Monoclinic Mg5Zn3S4Se4 from first principles

Mg5Zn3S4Se4 was built from Cd5Zn3S4Se4 (Cm; itself made from CdS by substitution) by replacing Cd by Mg.

How was it computed?
We optimised the atoms and lattice with plane-wave r2SCAN in VASP, keeping the symmetry. We then ran the hybrid HSE06+D3(BJ) (VASP) on the result. For comparison we relaxed it with PBEsol (VASP).

Computing times, on virtual CPUs of a shared Intel Xeon server
Method | k-points | One run
r2SCAN (VASP) | 6×3×6 | 5.9 min on 6 CPUs
PBEsol (VASP) | 6×3×6 | 4.1 min on 2 CPUs
revTPSS (VASP) | 6×3×6 | 16 min on 2 CPUs
HSE06+D3(BJ) (VASP) | 3×2×3 | 7.2 min on 8 CPUs
One run is the wall time to compute the 16-atom cell from scratch, at fixed geometry with those k-points, plus any analysis of its bands, orbitals and charges, which differs between methods.

The formation energy's elemental references include the S8 molecule.

Where are the atoms?
data_Mg5Zn3S4Se4
_symmetry_space_group_name_H-M 'Cm'
_symmetry_Int_Tables_number 8
_cell_length_a 26.432
_cell_length_b 4.021
_cell_length_c 6.974
_cell_angle_alpha 90
_cell_angle_beta 95.11
_cell_angle_gamma 90
loop_
_atom_site_label
_atom_site_fract_x
_atom_site_fract_y
_atom_site_fract_z
S1 0.0941 0 0.0339
S2 0.4691 0 0.1592
S3 0.8407 0 0.2774
S4 0.599 0 0.5305
Zn1 0.751 0 0.2488
Zn2 0.1246 0 0.37
Zn3 0.6208 0 0.8777
Se1 0.7137 0 0.9157
Se2 0.2179 0 0.3956
Se3 0.9712 0 0.6538
Se4 0.3433 0 0.7846
Mg1 0.0009 0 0.0102
Mg2 0.3755 0 0.1375
Mg3 0.5062 0 0.4911
Mg4 0.8745 0 0.6128
Mg5 0.2473 0 0.7511

What is known of its stability?
At 0 K, the machine-learned potential PET-MAD-S 1.6 finds no imaginary vibration in a supercell of 64 atoms.

What does the calculation predict?
Method | Band gap (eV) | Formation energy (eV/atom) | Volume per atom (Å³) | Harmonic-mean electron mass (m_e)
r2SCAN | 2.48 | −1.287 | 23.07 | 0.223
HSE06+D3(BJ) | 3.04 | n/a | n/a | n/a
PBEsol | 1.81 | −1.066 | 22.90 | 0.187

In r2SCAN the gap is direct; the valence edge is mainly Se p; the conduction edge is mainly Zn s and S s.